Relaxed structures: NbFeCoSi

A uniaxial stress strained NbFeCoSi along [110]. Positive strain is tensile. The atoms and the rest of the lattice relaxed, so that the only stress is the imposed one.

NbFeCoSi (F-43m), -3% uniaxial strain along [110], spin-polarized, relaxed in PBEsol (VASP):
{"group": "Imm2", "cell": {"a": 3.979, "b": 4.119, "c": 5.906}, "sites": [["Co", "2b", 0, 0.5, 0.7459], ["Fe", "2b", 0, 0.5, 0.2527], ["Nb", "2a", 0, 0, 0.501], ["Si", "2a", 0, 0, 0.0004]]}

NbFeCoSi (F-43m), -1.5% uniaxial strain along [110], spin-polarized, relaxed in PBEsol (VASP):
{"group": "Imm2", "cell": {"a": 4.04, "b": 4.111, "c": 5.849}, "sites": [["Co", "2b", 0, 0.5, 0.2521], ["Fe", "2b", 0, 0.5, 0.7487], ["Nb", "2a", 0, 0, 0.4994], ["Si", "2a", 0, 0, 0.9998]]}

NbFeCoSi (F-43m), +1.5% uniaxial strain along [110], spin-polarized, relaxed in PBEsol (VASP):
{"group": "Imm2", "cell": {"a": 4.093, "b": 4.163, "c": 5.755}, "sites": [["Co", "2b", 0, 0.5, 0.2519], ["Fe", "2b", 0, 0.5, 0.749], ["Nb", "2a", 0, 0, 0.4994], ["Si", "2a", 0, 0, 0.9998]]}

NbFeCoSi (F-43m), +3% uniaxial strain along [110], spin-polarized, relaxed in PBEsol (VASP):
{"group": "Imm2", "cell": {"a": 4.086, "b": 4.225, "c": 5.712}, "sites": [["Co", "2b", 0, 0.5, 0.7465], ["Fe", "2b", 0, 0.5, 0.2518], ["Nb", "2a", 0, 0, 0.5012], ["Si", "2a", 0, 0, 0.0004]]}

NbFeCoSi (F-43m), +3% uniaxial strain along [110], other dimensions held, spin-polarized, relaxed in PBEsol (VASP):
{"group": "Imm2", "cell": {"a": 4.102, "b": 4.225, "c": 5.801}, "sites": [["Co", "2b", 0, 0.5, 0.7467], ["Fe", "2b", 0, 0.5, 0.2517], ["Nb", "2a", 0, 0, 0.5011], ["Si", "2a", 0, 0, 0.0004]]}
